KLiH2Se2 (P-4m2)

This crystal was derived from NaLiH2O2 (P-4m2; itself made from LiOH by substitution) by replacing Na by K, then replacing O by Se.

Structure relaxed by PBEsol in the program Quantum ESPRESSO. Also run on that structure: G0W0@PBE (VASP). Relaxed separately: the machine-learned potential MACE-MPA-0 and r2SCAN (VASP).

Computing times, on virtual CPUs of a shared server
Method | k-points | One run
PBEsol (Quantum ESPRESSO) | 5×5×7 | 83 s on 1 CPU
r2SCAN (VASP) | 5×5×7 | not given
PBE0@PBE (GPAW) | 3×3×4 | not given
G0W0@PBE (VASP) | 2×2×3 | not given
MACE-MPA-0 | n/a | under 1 s on 1 CPU
One run is the wall time to compute the 6-atom cell from scratch, at fixed geometry with those k-points, plus any analysis of its bands, orbitals and charges, which differs between methods.

A machine-learned potential finds that this structure, once disturbed, distorts and gains at least 106 meV per atom. The G0W0@PBE gap is rough, as its k-mesh is coarse.

data_KLiH2Se2
_symmetry_space_group_name_H-M 'P-4m2'
_symmetry_Int_Tables_number 115
_cell_length_a 5.735
_cell_length_b 5.735
_cell_length_c 3.95
_cell_angle_alpha 90
_cell_angle_beta 90
_cell_angle_gamma 90
loop_
_atom_site_label
_atom_site_fract_x
_atom_site_fract_y
_atom_site_fract_z
H1 0.5 0 0.3562
Li1 0 0 0
Se1 0 0.5 0.2671
K1 0.5 0.5 0

Band gap (eV): PBEsol gives 2.24, G0W0@PBE gives 4.18, r2SCAN gives 2.93
Formation energy (eV/atom): PBEsol gives −0.529, MACE-MPA-0 gives −0.555
Volume per atom (Å³): PBEsol gives 21.65, MACE-MPA-0 gives 24.39, r2SCAN gives 23.42
Harmonic-mean electron mass (m_e): PBEsol gives 0.372, r2SCAN gives 0.414
Harmonic-mean hole mass (m_e): PBEsol gives 0.91
Highest TO phonon at Γ (cm⁻¹): PBEsol gives 2226, MACE-MPA-0 gives 2248

In PBEsol the gap is indirect; the valence edge is mainly Se p.

At 0 K, PBEsol finds it unstable, with imaginary vibration at the zone centre (down to 254i cm⁻¹).